Relaxed structures: InGaP2

The amount of S in InGaP2 was varied, by putting it in place of one P atom (site 6 of 8) in cells of 48 and 16 atoms. In each cell the atoms and the lattice relaxed.

InGaP2 (R3m), relaxed in r2SCAN+D4:
{"group": "R3m", "cell": {"a": 3.999, "c": 78.784}, "sites": [["Ga", "3a", 0, 0, 0.6263], ["Ga", "3a", 0, 0, 0.7488], ["Ga", "3a", 0, 0, 0.8763], ["Ga", "3a", 0, 0, 0.9988], ["In", "3a", 0, 0, 0.1239], ["In", "3a", 0, 0, 0.2514], ["In", "3a", 0, 0, 0.3739], ["In", "3a", 0, 0, 0.5014], ["P", "3a", 0, 0, 0.0285], ["P", "3a", 0, 0, 0.156], ["P", "3a", 0, 0, 0.2837], ["P", "3a", 0, 0, 0.4062], ["P", "3a", 0, 0, 0.5338], ["P", "3a", 0, 0, 0.6562], ["P", "3a", 0, 0, 0.7785], ["P", "3a", 0, 0, 0.9061]]}

InGaP2 (R3m), relaxed in HSE06:
{"group": "R3m", "cell": {"a": 4.018, "c": 79.049}, "sites": [["Ga", "3a", 0, 0, 0.0011], ["Ga", "3a", 0, 0, 0.1238], ["Ga", "3a", 0, 0, 0.2512], ["Ga", "3a", 0, 0, 0.3737], ["In", "3a", 0, 0, 0.4987], ["In", "3a", 0, 0, 0.6261], ["In", "3a", 0, 0, 0.7487], ["In", "3a", 0, 0, 0.8761], ["P", "3a", 0, 0, 0.0939], ["P", "3a", 0, 0, 0.2213], ["P", "3a", 0, 0, 0.3437], ["P", "3a", 0, 0, 0.4664], ["P", "3a", 0, 0, 0.5938], ["P", "3a", 0, 0, 0.7164], ["P", "3a", 0, 0, 0.844], ["P", "3a", 0, 0, 0.9713]]}

S substituting for P (site 6 of 8) in InGaP2 (R3m), 4.17% S, relaxed in r2SCAN:
48
Lattice="-6.0415 3.4942 -0.0011 -6.0363 -3.485 -0.0022 2.0192 1.1658 26.2893" pbc="T T T"
P -8.048 0.008 2.257
P -4.022 0.005 2.258
P 0.004 0.002 2.255
In -6.036 -1.158 3.201
In -2.01 -1.16 3.202
In -4.026 2.331 3.202
P -6.036 -1.158 5.754
P -2.01 -1.161 5.755
P -4.026 2.331 5.756
Ga -4.024 -2.323 6.461
Ga -6.04 1.168 6.46
Ga -2.014 1.165 6.461
P -4.021 -2.322 8.827
P -6.037 1.169 8.825
P -2.011 1.166 8.826
In -8.05 0.006 9.753
In -4.025 0.004 9.754
In 0 0 9.754
P -8.049 0.005 12.307
P -4.025 0.006 12.308
P -0.001 -0.001 12.308
In -6.036 -1.161 13.241
In -2.016 -1.164 13.241
In -4.029 2.332 13.242
P -6.034 -1.154 15.815
P -2.004 -1.157 15.815
P -4.022 2.331 15.816
Ga -4.018 -2.32 16.417
Ga -6.034 1.172 16.482
Ga -2.007 1.168 16.483
S -4.021 -2.322 18.879
P -6.041 1.172 18.854
P -2.011 1.162 18.855
In -7.999 -0.03 19.873
In -0.054 -0.031 19.879
In -4.031 0.066 19.874
P -8.051 0.021 22.397
P -4.013 -0.003 22.398
P 0.025 0.014 22.401
Ga -1.994 -1.151 23.121
Ga -6.032 -1.147 23.12
Ga -4.015 2.329 23.121
P -6.032 -1.152 25.475
P -2.002 -1.156 25.476
P -4.019 2.332 25.476
Ga -4.018 -2.32 26.191
Ga -6.034 1.172 26.197
Ga -2.007 1.168 26.198

S substituting for P (site 6 of 8) in InGaP2 (R3m), 4.17% S, relaxed in PBEsol:
48
Lattice="-6.0184 3.4808 -0.0012 -6.0131 -3.4717 -0.0024 2.0121 1.1617 26.1804" pbc="T T T"
P 0.003 0.002 2.248
P -8.018 0.008 2.25
P -4.007 0.005 2.252
In -6.013 -1.154 3.19
In -2.002 -1.156 3.191
In -4.012 2.322 3.191
P -6.013 -1.154 5.732
P -2.003 -1.156 5.733
P -4.011 2.322 5.733
Ga -4.009 -2.314 6.432
Ga -6.017 1.163 6.43
Ga -2.006 1.16 6.431
P -4.005 -2.312 8.792
P -6.014 1.165 8.789
P -2.003 1.162 8.791
In -8.019 0.006 9.715
In -4.009 0.005 9.716
In 0.001 0 9.716
P -8.016 0.005 12.256
P -4.009 0.008 12.257
P -0.001 -0.001 12.257
In -6.011 -1.157 13.188
In -2.009 -1.16 13.188
In -4.013 2.325 13.189
P -1.994 -1.151 15.748
P -6.01 -1.149 15.748
P -4.005 2.322 15.75
Ga -4.001 -2.31 16.352
Ga -6.01 1.168 16.408
Ga -1.999 1.164 16.409
S -4.006 -2.313 18.8
P -6.017 1.168 18.773
P -2.003 1.157 18.774
In -7.971 -0.028 19.791
In -0.051 -0.029 19.797
In -4.015 0.064 19.792
P -8.02 0.021 22.306
P -3.997 -0.004 22.307
P 0.026 0.015 22.309
Ga -6.01 -1.142 23.019
Ga -1.984 -1.146 23.02
Ga -3.999 2.319 23.021
P -1.994 -1.151 25.372
P -6.009 -1.148 25.371
P -4.004 2.322 25.372
Ga -4.003 -2.311 26.078
Ga -6.011 1.167 26.085
Ga -2 1.164 26.086

S substituting for P (site 6 of 8) in InGaP2 (R3m), 4.17% S, relaxed in r2SCAN+D4:
48
Lattice="-6.0189 3.4812 -0.0012 -6.0135 -3.4719 -0.0025 2.0126 1.162 26.1918" pbc="T T T"
P -8.017 0.009 2.246
P -4.006 0.006 2.247
P 0.004 0.003 2.244
In -6.012 -1.154 3.188
In -2.001 -1.155 3.19
In -4.011 2.323 3.19
P -6.013 -1.154 5.732
P -2.003 -1.156 5.734
P -4.011 2.322 5.734
Ga -4.009 -2.315 6.435
Ga -6.017 1.163 6.433
Ga -2.006 1.16 6.435
P -4.006 -2.313 8.792
P -6.015 1.165 8.79
P -2.004 1.162 8.791
In -8.02 0.006 9.718
In -4.01 0.004 9.719
In 0 0 9.719
P -8.019 0.005 12.262
P -4.01 0.006 12.263
P -0.002 -0.001 12.264
In -6.014 -1.157 13.196
In -2.009 -1.16 13.196
In -4.014 2.324 13.197
P -1.997 -1.153 15.76
P -6.011 -1.15 15.76
P -4.006 2.323 15.761
Ga -4.003 -2.311 16.358
Ga -6.011 1.168 16.421
Ga -2 1.163 16.422
S -4.006 -2.313 18.808
P -6.017 1.167 18.784
P -2.003 1.158 18.785
In -7.97 -0.028 19.8
In -0.052 -0.03 19.805
In -4.014 0.065 19.801
P -8.019 0.022 22.315
P -3.996 -0.003 22.316
P 0.027 0.016 22.318
Ga -6.008 -1.142 23.033
Ga -1.984 -1.146 23.034
Ga -3.999 2.321 23.034
P -1.992 -1.15 25.381
P -6.008 -1.147 25.38
P -4.003 2.324 25.381
Ga -4.001 -2.31 26.09
Ga -6.009 1.168 26.096
Ga -1.998 1.165 26.097

S substituting for P (site 6 of 8) in InGaP2 (R3m), 12.5% S, relaxed in r2SCAN:
16
Lattice="4.0119 0 0 -2.0059 3.4744 0 -2.0059 1.1581 26.866" pbc="T T T"
Ga -2.006 3.474 0.031
P -2.006 3.474 2.392
In 0 2.316 3.339
P 0 2.316 5.899
Ga 2.006 1.158 6.628
P 2.006 1.158 8.988
In -2.006 3.474 9.929
P -2.006 3.474 12.479
In 0 2.316 13.429
P 0 2.316 16
Ga 2.006 1.158 16.672
S 2.006 1.158 19.051
In -2.006 3.474 20.362
P -2.006 3.474 23.05
Ga 0 2.316 23.798
P 0 2.316 26.164

S substituting for P (site 6 of 8) in InGaP2 (R3m), 12.5% S, relaxed in PBEsol:
16
Lattice="4.0112 0 0 -2.0056 3.4738 0 -2.0056 1.1579 26.5546" pbc="T T T"
P -2.006 3.474 2.338
In 0 2.316 3.278
P 0 2.316 5.824
Ga 2.006 1.158 6.529
P 2.006 1.158 8.89
In -2.006 3.474 9.817
P -2.006 3.474 12.362
In 0 2.316 13.296
P 0 2.316 15.864
Ga 2.006 1.158 16.514
S 2.006 1.158 18.924
In -2.006 3.474 20.145
P -2.006 3.474 22.736
Ga 0 2.316 23.468
P 0 2.316 25.823
Ga 2.006 1.158 26.542

S substituting for P (site 6 of 8) in InGaP2 (R3m), 12.5% S, relaxed in r2SCAN+D4:
16
Lattice="3.9954 0 0 -1.9977 3.4601 0 -1.9977 1.1534 26.7754" pbc="T T T"
Ga -1.998 3.46 0.028
P -1.998 3.46 2.379
In 0 2.307 3.327
P 0 2.307 5.877
Ga 1.998 1.153 6.601
P 1.998 1.153 8.954
In -1.998 3.46 9.896
P -1.998 3.46 12.436
In 0 2.307 13.387
P 0 2.307 15.95
Ga 1.998 1.153 16.617
S 1.998 1.153 18.99
In -1.998 3.46 20.301
P -1.998 3.46 22.975
Ga 0 2.307 23.717
P 0 2.307 26.074

S substituting for P (site 6 of 8) in InGaP2 (R3m), 12.5% S, relaxed in HSE06:
16
Lattice="4.0196 0 0 -2.0098 3.4811 0 -2.0098 1.1604 26.8199" pbc="T T T"
Ga -2.01 3.481 0.021
P -2.01 3.481 2.389
In 0 2.321 3.327
P 0 2.321 5.887
Ga 2.01 1.16 6.615
P 2.01 1.16 8.983
In -2.01 3.481 9.914
P -2.01 3.481 12.466
In 0 2.321 13.404
P 0 2.321 15.979
Ga 2.01 1.16 16.657
S 2.01 1.16 19.05
In -2.01 3.481 20.331
P -2.01 3.481 22.986
Ga 0 2.321 23.737
P 0 2.321 26.108
